Relaxed structures: ZnIn2SnO6

In ZnIn2SnO6, every Sn atom was replaced by Si, Ge or Pb. Each began in the structure of ZnIn2SnO6, and the atoms and the lattice relaxed within its symmetry.

ZnIn2PbO6 (P-6m2), unstable to distortion according to a learned potential, relaxed in PBE:
{"group": "P-6m2", "cell": {"a": 3.657, "c": 11.86}, "sites": [["In", "2g", 0, 0, 0.2813], ["O", "1a", 0, 0, 0], ["O", "1b", 0, 0, 0.5], ["O", "2h", "1/3", "2/3", 0.1788], ["O", "2i", "2/3", "1/3", 0.331], ["Pb", "1c", "1/3", "2/3", 0], ["Zn", "1f", "2/3", "1/3", 0.5]]}

ZnIn2PbO6 (P-6m2), held on the lattice of ZnIn2SnO6, relaxed in PBE:
{"group": "P-6m2", "cell": {"a": 3.554, "c": 12.084}, "sites": [["In", "2g", 0, 0, 0.2769], ["O", "1a", 0, 0, 0], ["O", "1b", 0, 0, 0.5], ["O", "2h", "1/3", "2/3", 0.1755], ["O", "2i", "2/3", "1/3", 0.3312], ["Pb", "1c", "1/3", "2/3", 0], ["Zn", "1f", "2/3", "1/3", 0.5]]}
